Au2Mn2OF6 (Fd-3m)

The starting structure is that of Hg2Zn2OF6 (Fd-3m), with Zn replaced by Mn, and Hg replaced by Au.

VASP relaxed the atoms and the lattice in PBE+U, with PBE PAW potentials (O, F, Mn_pv, Au), a 520 eV cutoff, Gaussian smearing of 0.05 eV, U = 3.9 eV on Mn d and 4×4×4 k-points along the computed cell's own vectors. r2SCAN was run once at that geometry, with no U, from the same starting spins. The spins are collinear and spin–orbit coupling is left out, so no moment has an orbital part. An atom's moment is the part within a sphere round it, so the atoms' moments needn't add up to the cell's. In a test, such moments on V to Ni lay typically 0.2 to 0.4 μB from measured ordered moments. In a test, a search of spin orders like the one below ended with antiparallel spins for three in four known antiferromagnets, and with parallel ones for seven in eight ferromagnets.

Computing times, on virtual CPUs of a shared Intel Xeon server
Method | k-points | Work | Runs | Total CPU time
PBE+U (VASP) | 4×4×4 | 1 cell of 22 atoms, relaxed | 5 | 3.9 h
r2SCAN (VASP) | 4×4×4 | 1 cell of 22 atoms, fixed geometry | 1 | 52 min
A total includes any relaxation, mostly from another method's geometry, and further runs for band edges, spin states, other properties or references, whose cells and meshes can differ.

A machine-learned potential finds that the relaxed structure, once disturbed, distorts and gains about 86 meV per atom or more. In a metal, r2SCAN tends to overstate moments. The PBE+U formation energy is against the pure elements, each relaxed by the same method but with no U on Mn. It includes the fitted corrections of Wang et al. (2021) that the Materials Project uses: −0.687 eV for each O, −0.462 eV for each F and −1.668 eV for each Mn. In a test on known compounds, such values lay typically 0.05 eV per atom from measured enthalpies, and over 0.18 in one case of ten. It doesn't show whether the crystal is stable against other compounds.

The crystal is cubic, Fd-3m (No. 227, origin choice 1), with a = 10.720 Å. These and the sites are of the conventional cell, and the computed one has 22 atoms.

Element | Site | Position | Spin moment in PBE+U (μB) | Spin moment in r2SCAN (μB)
O | 8b | 0, 0, 1/2 | −0.22 | −0.21
F | 48f | 0, 0, 0.1900 | −0.01 | 0.02
Mn | 16c | 0.1250, 0.1250, 0.1250 | 4.38 | 4.22
Au | 16d | 0.1250, 0.1250, 0.6250 | −0.34 | −0.30

Net spin moment of the 22-atom cell: PBE+U gives 16.00 μB, r2SCAN gives 16.00 μB
Formation energy: PBE+U gives −1.879 eV/atom
Volume: PBE+U gives 14.00 Å³ per atom

In PBE+U the state given has parallel spins, and no gap or one of under 0.1 eV. Its spins started with sizes of 5 μB on Mn. The crystal was first relaxed from a start with parallel spins, and two other patterns of signs were then tried at that geometry. The first state is the one given. The nearest other had antiparallel spins that cancel, and lay 97 meV per atom of Mn above it. An order that wasn't tried may lie lower. The relaxation kept the symmetry of the atoms and their starting spins. Any distortions of under 0.02 Å were then averaged out.